Relaxed structures: Co2Al5

One point defect at a time was put into Co2Al5: Co-on-Al antisite (next to 8 Al and 4 Co); Co vacancy (6-fold site); Al-on-Co antisite (6-fold site). The perfect cell has 28 atoms. Its lattice was held, and the atoms relaxed.

A neutral Co-on-Al antisite (next to 8 Al and 4 Co) in Co2Al5 (P63/mmc), 28-atom cell, spin-polarized, relaxed in r2SCAN (VASP):
28
Lattice="0 0 7.5109 7.606 0 0 3.803 6.587 0" pbc="T T T"
Al 2.161 1.326 0.438
Al 5.445 1.326 0.438
Al 3.803 4.062 0.467
Al 6.139 3.511 1.773
Al 9.073 3.511 1.773
Al 7.606 6.202 1.85
Co 3.803 2.192 1.854
Co 5.243 5.745 1.878
Co 9.968 5.745 1.878
Co 7.606 1.6 1.968
Al 2.202 1.291 3.289
Al 5.404 1.291 3.289
Al 3.803 3.993 3.304
Al 3.803 6.549 3.764
Al 6.028 5.293 4.204
Al 9.183 5.293 4.204
Al 7.606 2.515 4.254
Al 3.803 0.435 5.616
Co 1.451 0.803 5.617
Co 6.155 0.803 5.617
Co 7.606 4.366 5.632
Co 3.803 4.907 5.634
Al 2.217 3.072 5.724
Al 5.389 3.072 5.724
Co 7.606 2.611 7.105
Al 6.022 5.322 7.062
Al 9.19 5.322 7.062
Al 7.606 0.059 7.491

A neutral Co-on-Al antisite (next to 8 Al and 4 Co) in Co2Al5 (P63/mmc), 28-atom cell, spin-polarized, relaxed in PBEsol (VASP):
28
Lattice="0 0 7.5207 7.6099 0 0 3.8049 6.5904 0" pbc="T T T"
Al 2.144 1.348 0.429
Al 5.466 1.348 0.429
Al 3.805 4.067 0.473
Co 3.805 2.187 1.849
Al 6.171 3.522 1.754
Al 9.049 3.522 1.754
Al 7.61 6.212 1.844
Co 5.245 5.744 1.878
Co 9.975 5.744 1.878
Co 7.61 1.597 1.982
Al 2.204 1.303 3.298
Al 5.406 1.303 3.298
Al 3.805 3.972 3.321
Al 3.805 6.54 3.765
Al 6.046 5.29 4.201
Al 9.174 5.29 4.201
Al 7.61 2.506 4.286
Al 3.805 0.451 5.625
Co 1.452 0.796 5.619
Co 6.158 0.796 5.619
Co 7.61 4.372 5.65
Co 3.805 4.902 5.647
Al 2.212 3.066 5.749
Al 5.398 3.066 5.749
Co 7.61 2.584 7.104
Al 6.03 5.331 7.075
Al 9.19 5.331 7.075
Al 7.61 0.072 7.499

A neutral Co vacancy (6-fold site) in Co2Al5 (P63/mmc), 28-atom cell, relaxed in r2SCAN (VASP):
{"group": "P-6m2", "cell": {"a": 7.606, "c": 7.511}, "sites": [["Al", "2g", 0, 0, 0.2493], ["Al", "3j", 0.078, 0.539, 0], ["Al", "3k", 0.5324, 0.0648, 0.5], ["Al", "6n", 0.1927, 0.3853, 0.3125], ["Al", "6n", 0.4022, 0.2011, 0.188], ["Co", "1d", "1/3", "2/3", 0.5], ["Co", "3j", 0.1272, 0.2544, 0], ["Co", "3k", 0.2525, 0.1262, 0.5]]}

A neutral Co vacancy (6-fold site) in Co2Al5 (P63/mmc), 28-atom cell, relaxed in PBEsol (VASP):
{"group": "P-6m2", "cell": {"a": 7.61, "c": 7.521}, "sites": [["Al", "2g", 0, 0, 0.2493], ["Al", "3j", 0.0785, 0.5393, 0], ["Al", "3k", 0.5331, 0.0663, 0.5], ["Al", "6n", 0.1929, 0.3857, 0.312], ["Al", "6n", 0.4034, 0.2017, 0.1878], ["Co", "1d", "1/3", "2/3", 0.5], ["Co", "3j", 0.1271, 0.2543, 0], ["Co", "3k", 0.2529, 0.1264, 0.5]]}
